Computed properties of ScCo2Zn (Cmcm)

The starting structure is a calculated one from the Open Quantum Materials Database.

The geometry is from PBEsol (420 eV cutoff) under symmetry constraints. Values from the machine-learned potential MACE-MPA-0 and r2SCAN follow a separate relaxation.

Computing times, on virtual CPUs of a shared AMD EPYC server
Method | k-points | One run
PBEsol | 9×9×9 | 2.8 min on 2 CPUs
r2SCAN | 9×9×9 | 74 s on 2 CPUs
MACE-MPA-0 | n/a | under 1 s on 1 CPU
PBEsol+DMFT (w2dynamics) | 8×8×8 | not given
One run is the wall time to compute the 8-atom cell from scratch, at fixed geometry with those k-points, plus any analysis of its bands, orbitals and charges, which differs between methods. DMFT's k-points and times are for primitive cells, which can have fewer atoms, and one run covers its bands and all the iterations of its loop.

The density of states is a broadened average over interpolated bands, and can be 20% or more from the value at the Fermi level itself. The spins were started parallel, and another order may lie lower. A review of the runs doubts the volume per atom, bulk modulus, shear modulus and density of states from r2SCAN, as this method may have relaxed the cell to another structure than the given one.

Property | PBEsol | MACE-MPA-0 | r2SCAN
Formation energy (eV/atom) | −0.210 | −0.188 | n/a
Spin moment per atom (μB) | 0.00 | n/a | 0.50
Volume per atom (Å³) | 12.72 | 13.50 | n/a
Bulk modulus (GPa) | 151 | 127 | n/a
Density of states within 0.4 eV of E_F (states/eV per atom) | 1.10 | n/a | 0.66
Shear modulus (GPa) | 65 | 43 | n/a

It has no band gap in PBEsol, and the states at the Fermi level are mainly Co d. The hybrid HSE06 in a DFT program has no result, as its relaxation didn't settle in 14 steps. Dynamical mean-field theory (PBEsol+DMFT in w2dynamics; U = 7.3 eV and J = 0.88 eV on Co d) describes the paramagnet at 600 K. Such results depend on U and J. The paramagnet is a Fermi liquid. It has a mass enhancement of 1.5 and no large unscreened d moment.

At 0 K, PBEsol finds no imaginary vibration at the zone centre.

The crystal is orthorhombic (Cmcm). Its primitive cell in JSON:
{"lattice_angstrom": [[2.8468, -4.2148, 0.0], [2.8468, 4.2148, 0.0], [0.0, 0.0, 4.2406]], "species": ["Sc", "Sc", "Co", "Co", "Co", "Co", "Zn", "Zn"], "fractional": [[0.862, 0.138, 0.75], [0.138, 0.862, 0.25], [0.8372, 0.6285, 0.75], [0.1628, 0.3715, 0.25], [0.6285, 0.8372, 0.25], [0.3715, 0.1628, 0.75], [0.3545, 0.6455, 0.75], [0.6455, 0.3545, 0.25]]}